Relaxed structures: Bi2OS2

Biaxial strain was applied to Bi2OS2 in the (001) plane. Positive strain is tensile. The atoms and the rest of the lattice relaxed, so that the only stress is the imposed one.

Bi2OS2 (P4/nmm), relaxed in vdW-DF-C09 (SIESTA):
{"group": "P4/nmm", "origin": 2, "cell": {"a": 3.984, "c": 13.826}, "sites": [["Bi", "2c", 0.25, 0.25, 0.3698], ["Bi", "2c", 0.25, 0.25, 0.9071], ["O", "2a", 0.25, 0.75, 0], ["S", "2c", 0.25, 0.25, 0.1852], ["S", "2c", 0.25, 0.25, 0.603]]}

Bi2OS2 (P4/nmm), +1% biaxial strain in the (001) plane, relaxed in HSE06+D3 (VASP):
{"group": "P4/nmm", "origin": 2, "cell": {"a": 3.967, "c": 13.855}, "sites": [["Bi", "2c", 0.25, 0.25, 0.3664], ["Bi", "2c", 0.25, 0.25, 0.9109], ["O", "2a", 0.25, 0.75, 0], ["S", "2c", 0.25, 0.25, 0.1869], ["S", "2c", 0.25, 0.25, 0.6093]]}

Bi2OS2 (P4/nmm), +1% biaxial strain in the (001) plane, relaxed in rVV10 (our DFT code):
{"group": "P4/nmm", "origin": 2, "cell": {"a": 4.049, "c": 14.031}, "sites": [["Bi", "2c", 0.25, 0.25, 0.3683], ["Bi", "2c", 0.25, 0.25, 0.9099], ["O", "2a", 0.25, 0.75, 0], ["S", "2c", 0.25, 0.25, 0.187], ["S", "2c", 0.25, 0.25, 0.606]]}

Bi2OS2 (P4/nmm), +1% biaxial strain in the (001) plane, relaxed in r2SCAN+D3(BJ) (our DFT code):
{"group": "P4/nmm", "origin": 2, "cell": {"a": 3.984, "c": 13.799}, "sites": [["Bi", "2c", 0.25, 0.25, 0.3674], ["Bi", "2c", 0.25, 0.25, 0.9104], ["O", "2a", 0.25, 0.75, 0], ["S", "2c", 0.25, 0.25, 0.1865], ["S", "2c", 0.25, 0.25, 0.6092]]}

Bi2OS2 (P4/nmm), +2% biaxial strain in the (001) plane, relaxed in HSE06+D3 (VASP):
{"group": "P4/nmm", "origin": 2, "cell": {"a": 4.006, "c": 13.751}, "sites": [["Bi", "2c", 0.25, 0.25, 0.3668], ["Bi", "2c", 0.25, 0.25, 0.9113], ["O", "2a", 0.25, 0.75, 0], ["S", "2c", 0.25, 0.25, 0.1861], ["S", "2c", 0.25, 0.25, 0.6109]]}

Bi2OS2 (P4/nmm), +2% biaxial strain in the (001) plane, relaxed in rVV10 (our DFT code):
{"group": "P4/nmm", "origin": 2, "cell": {"a": 4.089, "c": 13.913}, "sites": [["Bi", "2c", 0.25, 0.25, 0.3689], ["Bi", "2c", 0.25, 0.25, 0.9101], ["O", "2a", 0.25, 0.75, 0], ["S", "2c", 0.25, 0.25, 0.1863], ["S", "2c", 0.25, 0.25, 0.608]]}

Bi2OS2 (P4/nmm), +2% biaxial strain in the (001) plane, relaxed in r2SCAN+D3(BJ) (our DFT code):
{"group": "P4/nmm", "origin": 2, "cell": {"a": 4.024, "c": 13.692}, "sites": [["Bi", "2c", 0.25, 0.25, 0.3679], ["Bi", "2c", 0.25, 0.25, 0.9107], ["O", "2a", 0.25, 0.75, 0], ["S", "2c", 0.25, 0.25, 0.1857], ["S", "2c", 0.25, 0.25, 0.611]]}

Bi2OS2 (P4/nmm), +3% biaxial strain in the (001) plane, relaxed in HSE06+D3 (VASP):
{"group": "P4/nmm", "origin": 2, "cell": {"a": 4.045, "c": 13.649}, "sites": [["Bi", "2c", 0.25, 0.25, 0.3672], ["Bi", "2c", 0.25, 0.25, 0.9117], ["O", "2a", 0.25, 0.75, 0], ["S", "2c", 0.25, 0.25, 0.1854], ["S", "2c", 0.25, 0.25, 0.6124]]}

Bi2OS2 (P4/nmm), +3% biaxial strain in the (001) plane, relaxed in rVV10 (our DFT code):
{"group": "P4/nmm", "origin": 2, "cell": {"a": 4.13, "c": 13.799}, "sites": [["Bi", "2c", 0.25, 0.25, 0.3694], ["Bi", "2c", 0.25, 0.25, 0.9104], ["O", "2a", 0.25, 0.75, 0], ["S", "2c", 0.25, 0.25, 0.1856], ["S", "2c", 0.25, 0.25, 0.6098]]}

Bi2OS2 (P4/nmm), +3% biaxial strain in the (001) plane, relaxed in r2SCAN+D3(BJ) (our DFT code):
{"group": "P4/nmm", "origin": 2, "cell": {"a": 4.063, "c": 13.59}, "sites": [["Bi", "2c", 0.25, 0.25, 0.3682], ["Bi", "2c", 0.25, 0.25, 0.9111], ["O", "2a", 0.25, 0.75, 0], ["S", "2c", 0.25, 0.25, 0.1849], ["S", "2c", 0.25, 0.25, 0.6127]]}

Bi2OS2 (P4/nmm), +3% biaxial strain in the (001) plane, relaxed in vdW-DF-C09 (SIESTA):
{"group": "P4/nmm", "origin": 2, "cell": {"a": 4.104, "c": 13.446}, "sites": [["Bi", "2c", 0.25, 0.25, 0.3722], ["Bi", "2c", 0.25, 0.25, 0.9075], ["O", "2a", 0.25, 0.75, 0], ["S", "2c", 0.25, 0.25, 0.1828], ["S", "2c", 0.25, 0.25, 0.6111]]}

Bi2OS2 (P4/nmm), +3% biaxial strain in the (001) plane, other dimensions held, relaxed in HSE06+D3 (VASP):
{"group": "P4/nmm", "origin": 2, "cell": {"a": 4.045, "c": 13.967}, "sites": [["Bi", "2c", 0.25, 0.25, 0.3639], ["Bi", "2c", 0.25, 0.25, 0.9132], ["O", "2a", 0.25, 0.75, 0], ["S", "2c", 0.25, 0.25, 0.1854], ["S", "2c", 0.25, 0.25, 0.6125]]}

Bi2OS2 (P4/nmm), +3% biaxial strain in the (001) plane, other dimensions held, relaxed in rVV10 (our DFT code):
{"group": "P4/nmm", "origin": 2, "cell": {"a": 4.13, "c": 14.158}, "sites": [["Bi", "2c", 0.25, 0.25, 0.3666], ["Bi", "2c", 0.25, 0.25, 0.9121], ["O", "2a", 0.25, 0.75, 0], ["S", "2c", 0.25, 0.25, 0.1861], ["S", "2c", 0.25, 0.25, 0.6076]]}

Bi2OS2 (P4/nmm), +3% biaxial strain in the (001) plane, other dimensions held, relaxed in r2SCAN+D3(BJ) (our DFT code):
{"group": "P4/nmm", "origin": 2, "cell": {"a": 4.063, "c": 13.914}, "sites": [["Bi", "2c", 0.25, 0.25, 0.3651], ["Bi", "2c", 0.25, 0.25, 0.9127], ["O", "2a", 0.25, 0.75, 0], ["S", "2c", 0.25, 0.25, 0.1851], ["S", "2c", 0.25, 0.25, 0.6117]]}
